Orthorhombic La2TaN3O from first principles

The starting structure is a calculated one from the Alexandria database (agm004759753).

How was it computed?
The geometry is from r2SCAN (our DFT code, 500 eV cutoff) under symmetry constraints. Values from the hybrid HSE06 (our DFT code) and PBEsol (our DFT code) follow a separate relaxation.

Computing times, on virtual CPUs of a shared AMD EPYC server
Method | k-points | One run
r2SCAN (our DFT code) | 10×10×10 | 88 s on 1 CPU
r2SCAN (VASP) | 10×10×10 | not given
PBEsol (our DFT code) | 10×10×10 | 54 s on 1 CPU
r2SCAN (our DFT code, second run) | 10×10×10 | 43 s on 1 CPU
HSE06 (our DFT code) | 10×10×10 | 38 s on 12 CPUs
HISS (our DFT code) | 10×10×10 | 43 s on 12 CPUs
RPA@r2SCAN (VASP) | n/a | not given
One run is the wall time to compute the 7-atom cell from scratch, at fixed geometry with those k-points, plus any analysis of its bands, orbitals and charges, which differs between methods. The RPA's time for a cell covers about twenty starts of its program, on the primitive cell and several k-meshes, which count as one run.

Where are the atoms?
{"space_group": "Immm (No. 71)", "abc_angstrom": [3.986, 4.062, 12.844], "angles": [90, 90, 90], "sites": [["N", "2d", 0, 0.5, 0], ["N", "4i", 0, 0, 0.1649], ["O", "2b", 0.5, 0, 0], ["La", "4i", 0, 0, 0.3508], ["Ta", "2a", 0, 0, 0]]}

La has 7 N at 2.39 to 2.85 Å; Ta has 4 N at 2.03 to 2.12 and 2 O at 1.99 Å.

What is known of its stability?
At 0 K, PBEsol finds it unstable, with imaginary vibration at the zone centre (down to 293i cm⁻¹). The RPA's numerical error is about 5 meV per atom in a crystal with a clear gap and 15 in one without, or at times three times that, so it doesn't resolve smaller differences. In RPA@r2SCAN (VASP), at the r2SCAN geometry, this crystal's formation energy from the elements is −1.864 eV/atom.

What does the calculation predict?
Property | Method and value
Band gap (eV) | r2SCAN gives 0.67, HSE06 gives 1.26, PBEsol gives 0.20
Formation energy (eV/atom) | r2SCAN gives −2.025, HSE06 gives −1.864, PBEsol gives −1.862
Volume per atom (Å³) | r2SCAN gives 14.85, HSE06 gives 14.72, PBEsol gives 14.58
Bulk modulus (GPa) | HSE06 gives 195, PBEsol gives 191
Harmonic-mean hole mass (m_e) | HSE06 gives 0.38
Shear modulus (GPa) | HSE06 gives 104, PBEsol gives 96

In r2SCAN the gap is direct; the valence edge is mainly N p; the conduction edge is mainly Ta d. The hybrid HISS in our DFT code disagrees on the band gap, giving 1.80 eV.